Computed properties of LiSc4Ru2 (R-3m)

LiSc4Ru2 was modelled from MgSc4Ir2 (R-3m) by replacing Mg by Li, then replacing Ir by Ru.

How was it computed?
Structure relaxed by PBEsol in our DFT code. Relaxed separately: the hybrid HSE06 (our DFT code) and the machine-learned potential PET-OMat-S.

Computing times, on virtual CPUs of a shared AMD EPYC server
Method | k-points | One run
PBEsol (our DFT code) | 10×10×10 | 41 s on 1 CPU
r2SCAN (our DFT code) | 10×10×10 | 40 s on 1 CPU
HISS (our DFT code) | 8×8×8 | 46 s on 8 CPUs
HSE06 (our DFT code) | 8×8×8 | 45 s on 8 CPUs
PET-OMat-S | n/a | under 1 s on 1 CPU
PBEsol+DMFT (w2dynamics) | 10×10×10 | not given
One run is the wall time to compute the 7-atom cell from scratch, at fixed geometry with those k-points, plus any analysis of its bands, orbitals and charges, which differs between methods. DMFT's k-points and times are for primitive cells, which can have fewer atoms, and one run covers its bands and all the iterations of its loop.

HSE06 tends to make a metal's bands too wide and its moments too large, so a GGA is often nearer to measurement. The density of states is a broadened average over interpolated bands, and can be 20% or more from the value at the Fermi level itself.

Where are the atoms?
{"space_group": "R-3m (No. 166, hexagonal axes)", "abc_angstrom": [4.549, 4.549, 21.508], "angles": [90, 90, 120], "sites": [["Li", "3a", 0, 0, 0], ["Sc", "6c", 0, 0, 0.1298], ["Sc", "6c", 0, 0, 0.3807], ["Ru", "6c", 0, 0, 0.2531]]}

What does the calculation predict?
Property | Method and value
Formation energy (eV/atom) | PBEsol gives −0.309, HSE06 gives −0.411, PET-OMat-S gives −0.330
Volume per atom (Å³) | PBEsol gives 18.36, HSE06 gives 18.87, PET-OMat-S gives 19.05
Bulk modulus (GPa) | PBEsol gives 95, HSE06 gives 94, PET-OMat-S gives 85
Density of states at E_F (states/eV per atom) | PBEsol gives 0.69, HSE06 gives 0.54
Shear modulus (GPa) | PBEsol gives 25, HSE06 gives 22, PET-OMat-S gives 22
Debye temperature from elasticity (K) | PBEsol gives 284, HSE06 gives 271, PET-OMat-S gives 269

It has no band gap in PBEsol, and the states at the Fermi level are mainly Sc d. It has none in HISS or HSE06 either. OFR2 in the program VASP has no result, as it failed a test of convergence. Dynamical mean-field theory (PBEsol+DMFT in w2dynamics; U = 4.7 eV and J = 0.62 eV on Ru d) describes the paramagnet at 600 K. Such results depend on U and J. The paramagnet is a Fermi liquid. It has a mass enhancement of 1.0 and no large unscreened d moment.

What is known of its stability?
At 0 K, PBEsol finds no imaginary vibration at the zone centre.